Relaxed structures: VPt3

A uniaxial stress strained VPt3 along [001]. Positive strain is tensile. The atoms and the rest of the lattice relaxed, so that the only stress is the imposed one.

VPt3 (Pm-3m), spin-polarized, relaxed in GAM (VASP):
{"group": "Pm-3m", "cell": {"a": 3.931}, "sites": [["Pt", "3c", 0, 0.5, 0.5], ["V", "1a", 0, 0, 0]]}

VPt3 (Pm-3m), spin-polarized, relaxed in HISS (our DFT code):
{"group": "Pm-3m", "cell": {"a": 3.899}, "sites": [["Pt", "3c", 0, 0.5, 0.5], ["V", "1a", 0, 0, 0]]}

VPt3 (Pm-3m), -3% uniaxial strain along [001], spin-polarized, relaxed in r2SCAN (our DFT code):
{"group": "P4/mmm", "cell": {"a": 3.941, "c": 3.781}, "sites": [["Pt", "1c", 0.5, 0.5, 0], ["Pt", "2e", 0, 0.5, 0.5], ["V", "1a", 0, 0, 0]]}

VPt3 (Pm-3m), -3% uniaxial strain along [001], spin-polarized, relaxed in PBEsol (our DFT code):
{"group": "P4/mmm", "cell": {"a": 3.913, "c": 3.753}, "sites": [["Pt", "1c", 0.5, 0.5, 0], ["Pt", "2e", 0, 0.5, 0.5], ["V", "1a", 0, 0, 0]]}

VPt3 (Pm-3m), -3% uniaxial strain along [001], spin-polarized, relaxed in GAM (VASP):
{"group": "P4/mmm", "cell": {"a": 3.976, "c": 3.813}, "sites": [["Pt", "1c", 0.5, 0.5, 0], ["Pt", "2e", 0, 0.5, 0.5], ["V", "1a", 0, 0, 0]]}

VPt3 (Pm-3m), -3% uniaxial strain along [001], spin-polarized, relaxed in r2SCAN+rVV10 (VASP):
{"group": "P4/mmm", "cell": {"a": 3.935, "c": 3.775}, "sites": [["Pt", "1c", 0.5, 0.5, 0], ["Pt", "2e", 0, 0.5, 0.5], ["V", "1a", 0, 0, 0]]}

VPt3 (Pm-3m), -3% uniaxial strain along [001], spin-polarized, relaxed in HSE06 (our DFT code):
{"group": "P4/mmm", "cell": {"a": 3.946, "c": 3.786}, "sites": [["Pt", "1c", 0.5, 0.5, 0], ["Pt", "2e", 0, 0.5, 0.5], ["V", "1a", 0, 0, 0]]}

VPt3 (Pm-3m), -3% uniaxial strain along [001], spin-polarized, relaxed in HISS (our DFT code):
{"group": "P4/mmm", "cell": {"a": 3.942, "c": 3.782}, "sites": [["Pt", "1c", 0.5, 0.5, 0], ["Pt", "2e", 0, 0.5, 0.5], ["V", "1a", 0, 0, 0]]}

VPt3 (Pm-3m), -1.5% uniaxial strain along [001], spin-polarized, relaxed in r2SCAN (our DFT code):
{"group": "P4/mmm", "cell": {"a": 3.919, "c": 3.84}, "sites": [["Pt", "1c", 0.5, 0.5, 0], ["Pt", "2e", 0, 0.5, 0.5], ["V", "1a", 0, 0, 0]]}

VPt3 (Pm-3m), -1.5% uniaxial strain along [001], spin-polarized, relaxed in PBEsol (our DFT code):
{"group": "P4/mmm", "cell": {"a": 3.89, "c": 3.811}, "sites": [["Pt", "1c", 0.5, 0.5, 0], ["Pt", "2e", 0, 0.5, 0.5], ["V", "1a", 0, 0, 0]]}

VPt3 (Pm-3m), -1.5% uniaxial strain along [001], spin-polarized, relaxed in GAM (VASP):
{"group": "P4/mmm", "cell": {"a": 3.952, "c": 3.872}, "sites": [["Pt", "1c", 0.5, 0.5, 0], ["Pt", "2e", 0, 0.5, 0.5], ["V", "1a", 0, 0, 0]]}

VPt3 (Pm-3m), -1.5% uniaxial strain along [001], spin-polarized, relaxed in r2SCAN+rVV10 (VASP):
{"group": "P4/mmm", "cell": {"a": 3.913, "c": 3.834}, "sites": [["Pt", "1c", 0.5, 0.5, 0], ["Pt", "2e", 0, 0.5, 0.5], ["V", "1a", 0, 0, 0]]}

VPt3 (Pm-3m), -1.5% uniaxial strain along [001], spin-polarized, relaxed in HSE06 (our DFT code):
{"group": "P4/mmm", "cell": {"a": 3.923, "c": 3.844}, "sites": [["Pt", "1c", 0.5, 0.5, 0], ["Pt", "2e", 0, 0.5, 0.5], ["V", "1a", 0, 0, 0]]}

VPt3 (Pm-3m), -1.5% uniaxial strain along [001], spin-polarized, relaxed in HISS (our DFT code):
{"group": "P4/mmm", "cell": {"a": 3.919, "c": 3.841}, "sites": [["Pt", "1c", 0.5, 0.5, 0], ["Pt", "2e", 0, 0.5, 0.5], ["V", "1a", 0, 0, 0]]}

VPt3 (Pm-3m), +1.5% uniaxial strain along [001], spin-polarized, relaxed in r2SCAN (our DFT code):
{"group": "P4/mmm", "cell": {"a": 3.879, "c": 3.957}, "sites": [["Pt", "1c", 0.5, 0.5, 0], ["Pt", "2e", 0, 0.5, 0.5], ["V", "1a", 0, 0, 0]]}

VPt3 (Pm-3m), +1.5% uniaxial strain along [001], spin-polarized, relaxed in PBEsol (our DFT code):
{"group": "P4/mmm", "cell": {"a": 3.85, "c": 3.928}, "sites": [["Pt", "1c", 0.5, 0.5, 0], ["Pt", "2e", 0, 0.5, 0.5], ["V", "1a", 0, 0, 0]]}

VPt3 (Pm-3m), +1.5% uniaxial strain along [001], spin-polarized, relaxed in GAM (VASP):
{"group": "P4/mmm", "cell": {"a": 3.912, "c": 3.99}, "sites": [["Pt", "1c", 0.5, 0.5, 0], ["Pt", "2e", 0, 0.5, 0.5], ["V", "1a", 0, 0, 0]]}

VPt3 (Pm-3m), +1.5% uniaxial strain along [001], spin-polarized, relaxed in r2SCAN+rVV10 (VASP):
{"group": "P4/mmm", "cell": {"a": 3.873, "c": 3.951}, "sites": [["Pt", "1c", 0.5, 0.5, 0], ["Pt", "2e", 0, 0.5, 0.5], ["V", "1a", 0, 0, 0]]}

VPt3 (Pm-3m), +1.5% uniaxial strain along [001], spin-polarized, relaxed in HSE06 (our DFT code):
{"group": "P4/mmm", "cell": {"a": 3.884, "c": 3.961}, "sites": [["Pt", "1c", 0.5, 0.5, 0], ["Pt", "2e", 0, 0.5, 0.5], ["V", "1a", 0, 0, 0]]}

VPt3 (Pm-3m), +1.5% uniaxial strain along [001], spin-polarized, relaxed in HISS (our DFT code):
{"group": "P4/mmm", "cell": {"a": 3.882, "c": 3.958}, "sites": [["Pt", "1c", 0.5, 0.5, 0], ["Pt", "2e", 0, 0.5, 0.5], ["V", "1a", 0, 0, 0]]}

VPt3 (Pm-3m), +3% uniaxial strain along [001], spin-polarized, relaxed in r2SCAN (our DFT code):
{"group": "P4/mmm", "cell": {"a": 3.861, "c": 4.015}, "sites": [["Pt", "1c", 0.5, 0.5, 0], ["Pt", "2e", 0, 0.5, 0.5], ["V", "1a", 0, 0, 0]]}

VPt3 (Pm-3m), +3% uniaxial strain along [001], spin-polarized, relaxed in PBEsol (our DFT code):
{"group": "P4/mmm", "cell": {"a": 3.833, "c": 3.986}, "sites": [["Pt", "1c", 0.5, 0.5, 0], ["Pt", "2e", 0, 0.5, 0.5], ["V", "1a", 0, 0, 0]]}

VPt3 (Pm-3m), +3% uniaxial strain along [001], spin-polarized, relaxed in LDA (VASP):
{"group": "P4/mmm", "cell": {"a": 3.812, "c": 3.965}, "sites": [["Pt", "1c", 0.5, 0.5, 0], ["Pt", "2e", 0, 0.5, 0.5], ["V", "1a", 0, 0, 0]]}

VPt3 (Pm-3m), +3% uniaxial strain along [001], spin-polarized, relaxed in GAM (VASP):
{"group": "P4/mmm", "cell": {"a": 3.895, "c": 4.049}, "sites": [["Pt", "1c", 0.5, 0.5, 0], ["Pt", "2e", 0, 0.5, 0.5], ["V", "1a", 0, 0, 0]]}

VPt3 (Pm-3m), +3% uniaxial strain along [001], spin-polarized, relaxed in r2SCAN+rVV10 (VASP):
{"group": "P4/mmm", "cell": {"a": 3.855, "c": 4.009}, "sites": [["Pt", "1c", 0.5, 0.5, 0], ["Pt", "2e", 0, 0.5, 0.5], ["V", "1a", 0, 0, 0]]}

VPt3 (Pm-3m), +3% uniaxial strain along [001], spin-polarized, relaxed in HISS (our DFT code):
{"group": "P4/mmm", "cell": {"a": 3.866, "c": 4.016}, "sites": [["Pt", "1c", 0.5, 0.5, 0], ["Pt", "2e", 0, 0.5, 0.5], ["V", "1a", 0, 0, 0]]}

VPt3 (Pm-3m), +3% uniaxial strain along [001], other dimensions held, spin-polarized, relaxed in r2SCAN (our DFT code):
{"group": "P4/mmm", "cell": {"a": 3.898, "c": 4.015}, "sites": [["Pt", "1c", 0.5, 0.5, 0], ["Pt", "2e", 0, 0.5, 0.5], ["V", "1a", 0, 0, 0]]}

VPt3 (Pm-3m), +3% uniaxial strain along [001], other dimensions held, spin-polarized, relaxed in PBEsol (our DFT code):
{"group": "P4/mmm", "cell": {"a": 3.87, "c": 3.986}, "sites": [["Pt", "1c", 0.5, 0.5, 0], ["Pt", "2e", 0, 0.5, 0.5], ["V", "1a", 0, 0, 0]]}

VPt3 (Pm-3m), +3% uniaxial strain along [001], other dimensions held, spin-polarized, relaxed in GAM (VASP):
{"group": "P4/mmm", "cell": {"a": 3.931, "c": 4.049}, "sites": [["Pt", "1c", 0.5, 0.5, 0], ["Pt", "2e", 0, 0.5, 0.5], ["V", "1a", 0, 0, 0]]}

VPt3 (Pm-3m), +3% uniaxial strain along [001], other dimensions held, spin-polarized, relaxed in r2SCAN+rVV10 (VASP):
{"group": "P4/mmm", "cell": {"a": 3.892, "c": 4.009}, "sites": [["Pt", "1c", 0.5, 0.5, 0], ["Pt", "2e", 0, 0.5, 0.5], ["V", "1a", 0, 0, 0]]}

VPt3 (Pm-3m), +3% uniaxial strain along [001], other dimensions held, spin-polarized, relaxed in HSE06 (our DFT code):
{"group": "P4/mmm", "cell": {"a": 3.903, "c": 4.02}, "sites": [["Pt", "1c", 0.5, 0.5, 0], ["Pt", "2e", 0, 0.5, 0.5], ["V", "1a", 0, 0, 0]]}

VPt3 (Pm-3m), +3% uniaxial strain along [001], other dimensions held, spin-polarized, relaxed in HISS (our DFT code):
{"group": "P4/mmm", "cell": {"a": 3.899, "c": 4.016}, "sites": [["Pt", "1c", 0.5, 0.5, 0], ["Pt", "2e", 0, 0.5, 0.5], ["V", "1a", 0, 0, 0]]}
